Relaxed structures: CdZnS2

Films of CdZnS2 with (11-20) faces were cut to different thicknesses. Each has the bulk's composition, and bare surfaces. Indices refer to the conventional cell of the ordered crystal (P3m1). The in-plane lattice was held at the bulk's, and all atoms relaxed.

The (11-20) surface of CdZnS2 (P3m1), 3.9 Å film, relaxed in PBEsol (VASP):
16
Lattice="13.0724 0 0 0 6.8193 0 0 0 14.9688" pbc="T T F"
S 7.648 3.346 6.232
S 4.247 5.732 6.192
S 0.767 3.501 6.484
S 10.698 5.594 6.508
Zn 9.698 3.661 7.102
Cd 6.517 5.366 7.065
Cd 3.106 3.791 7.182
Zn 12.824 5.378 7.204
Cd 3.106 0.381 7.787
Zn 12.824 1.969 7.765
Zn 9.698 0.252 7.867
Cd 6.517 1.956 7.904
S 0.767 0.091 8.485
S 10.698 2.185 8.461
S 7.648 6.756 8.737
S 4.247 2.323 8.777

The (11-20) surface of CdZnS2 (P3m1), 5.9 Å film, relaxed in PBEsol (VASP):
24
Lattice="13.0724 0 0 0 6.8193 0 0 0 16.9375" pbc="T T F"
S 4.13 5.911 6.229
S 7.644 3.227 6.263
S 0.631 3.319 6.484
S 10.662 5.734 6.509
Cd 6.446 5.307 6.715
Cd 2.996 3.821 6.786
Zn 9.718 3.735 6.944
Zn 12.804 5.315 7.006
Cd 3.389 0.022 8.469
S 10.668 2.244 8.469
Cd 6.818 2.303 8.469
Zn 13.057 2.27 8.469
S 4.234 2.409 8.469
S 7.583 6.722 8.469
S 0.761 6.809 8.469
Zn 9.942 6.772 8.469
Zn 12.804 5.315 9.931
Zn 9.718 3.735 9.994
Cd 2.996 3.821 10.152
Cd 6.446 5.307 10.223
S 10.662 5.734 10.429
S 0.631 3.319 10.453
S 7.644 3.227 10.675
S 4.13 5.911 10.709

The (11-20) surface of CdZnS2 (P3m1), 7.9 Å film, relaxed in PBEsol (VASP):
32
Lattice="13.0724 0 0 0 6.8193 0 0 0 18.9063" pbc="T T F"
S 4.128 5.838 6.132
S 7.663 3.278 6.188
S 0.604 3.36 6.515
S 10.654 5.709 6.555
Cd 6.431 5.311 6.771
Cd 2.967 3.819 6.874
Zn 9.692 3.73 7.039
Zn 12.771 5.319 7.15
Cd 3.298 0.022 8.268
Cd 6.724 2.282 8.269
Zn 13.024 2.263 8.427
Zn 9.911 6.801 8.429
S 0.73 0.01 8.532
S 10.656 2.244 8.519
S 4.186 2.366 8.483
S 7.57 6.749 8.474
S 7.57 3.339 10.433
S 0.73 3.42 10.375
S 10.656 5.654 10.387
S 4.186 5.775 10.423
Zn 9.911 3.391 10.477
Zn 13.024 5.672 10.479
Cd 3.298 3.432 10.638
Cd 6.724 5.692 10.637
Zn 12.771 1.909 11.756
Zn 9.692 0.32 11.867
Cd 2.967 0.41 12.032
Cd 6.431 1.902 12.135
S 10.654 2.299 12.351
S 0.604 6.769 12.392
S 7.663 6.688 12.718
S 4.128 2.428 12.774

The (11-20) surface of CdZnS2 (P3m1), 9.8 Å film, relaxed in PBEsol (VASP):
40
Lattice="13.0724 0 0 0 6.8193 0 0 0 20.875" pbc="T T F"
S 4.103 5.859 6.12
S 7.664 3.264 6.183
S 0.571 3.346 6.558
S 10.643 5.718 6.589
Cd 6.413 5.299 6.692
Cd 2.94 3.828 6.799
Zn 9.681 3.736 7.045
Zn 12.756 5.316 7.171
Cd 3.284 0.008 8.291
Cd 6.738 2.297 8.297
S 4.194 2.349 8.361
S 7.572 6.758 8.371
S 0.721 0.021 8.537
S 10.639 2.24 8.535
Zn 12.998 2.269 8.497
Zn 9.91 6.793 8.486
S 0.678 3.402 10.438
Cd 3.23 3.391 10.438
S 7.584 3.361 10.438
Zn 9.919 3.415 10.438
Cd 6.638 5.696 10.438
S 10.668 5.675 10.438
Zn 13.037 5.678 10.438
S 4.117 5.756 10.438
S 0.721 0.021 12.338
S 10.639 2.24 12.34
Zn 12.998 2.269 12.378
Zn 9.91 6.793 12.389
S 4.194 2.349 12.514
S 7.572 6.758 12.504
Cd 3.284 0.008 12.584
Cd 6.738 2.297 12.578
Zn 12.756 5.316 13.704
Zn 9.681 3.736 13.83
Cd 2.94 3.828 14.076
Cd 6.413 5.299 14.183
S 0.571 3.346 14.317
S 10.643 5.718 14.286
S 7.664 3.264 14.692
S 4.103 5.859 14.755
